Relaxed structures: SrFeSO2

In SrFeSO2, every Fe atom was replaced by Mn, Co or Ga. Each began in the structure of SrFeSO2, and the atoms and the lattice relaxed within its symmetry.

SrFeSO2 (P4/mmm), spin-polarized, unstable to distortion according to a learned potential, relaxed in LDA (VASP):
{"group": "P4/mmm", "cell": {"a": 3.88, "c": 4.454}, "sites": [["Fe", "1d", 0.5, 0.5, 0.5], ["O", "2e", 0, 0.5, 0.5], ["S", "1c", 0.5, 0.5, 0], ["Sr", "1a", 0, 0, 0]]}

SrFeSO2 (P4/mmm), spin-polarized, unstable to distortion according to a learned potential, relaxed in PBE (SIESTA):
{"group": "P4/mmm", "cell": {"a": 3.98, "c": 4.636}, "sites": [["Fe", "1d", 0.5, 0.5, 0.5], ["O", "2e", 0, 0.5, 0.5], ["S", "1c", 0.5, 0.5, 0], ["Sr", "1a", 0, 0, 0]]}

SrMnSO2 (P4/mmm), spin-polarized, not the ground state, unstable to distortion according to a learned potential, relaxed in LDA (VASP):
{"group": "P4/mmm", "cell": {"a": 3.863, "c": 4.5}, "sites": [["Mn", "1d", 0.5, 0.5, 0.5], ["O", "2e", 0, 0.5, 0.5], ["S", "1c", 0.5, 0.5, 0], ["Sr", "1a", 0, 0, 0]]}

SrMnSO2 (P4/mmm), spin-polarized, not the ground state, unstable to distortion according to a learned potential, relaxed in PBE (SIESTA):
{"group": "P4/mmm", "cell": {"a": 3.971, "c": 4.668}, "sites": [["Mn", "1d", 0.5, 0.5, 0.5], ["O", "2e", 0, 0.5, 0.5], ["S", "1c", 0.5, 0.5, 0], ["Sr", "1a", 0, 0, 0]]}

SrCoSO2 (P4/mmm), spin-polarized, unstable to distortion according to a learned potential, relaxed in LDA (VASP):
{"group": "P4/mmm", "cell": {"a": 3.863, "c": 4.442}, "sites": [["Co", "1d", 0.5, 0.5, 0.5], ["O", "2e", 0, 0.5, 0.5], ["S", "1c", 0.5, 0.5, 0], ["Sr", "1a", 0, 0, 0]]}

SrCoSO2 (P4/mmm), spin-polarized, unstable to distortion according to a learned potential, relaxed in PBE (SIESTA):
{"group": "P4/mmm", "cell": {"a": 3.958, "c": 4.64}, "sites": [["Co", "1d", 0.5, 0.5, 0.5], ["O", "2e", 0, 0.5, 0.5], ["S", "1c", 0.5, 0.5, 0], ["Sr", "1a", 0, 0, 0]]}

SrGaSO2 (P4/mmm), unstable to distortion according to a learned potential, relaxed in PBE (SIESTA):
{"group": "P4/mmm", "cell": {"a": 4.09, "c": 4.776}, "sites": [["Ga", "1d", 0.5, 0.5, 0.5], ["O", "2e", 0, 0.5, 0.5], ["S", "1c", 0.5, 0.5, 0], ["Sr", "1a", 0, 0, 0]]}

SrGaSO2 (P4/mmm), held on the lattice of SrFeSO2, relaxed in LDA (VASP):
{"group": "P4/mmm", "cell": {"a": 3.881, "c": 4.454}, "sites": [["Ga", "1d", 0.5, 0.5, 0.5], ["O", "2e", 0, 0.5, 0.5], ["S", "1c", 0.5, 0.5, 0], ["Sr", "1a", 0, 0, 0]]}

SrGaSO2 (P4/mmm), held on the lattice of SrFeSO2, relaxed in PBE (SIESTA):
{"group": "P4/mmm", "cell": {"a": 3.98, "c": 4.636}, "sites": [["Ga", "1d", 0.5, 0.5, 0.5], ["O", "2e", 0, 0.5, 0.5], ["S", "1c", 0.5, 0.5, 0], ["Sr", "1a", 0, 0, 0]]}
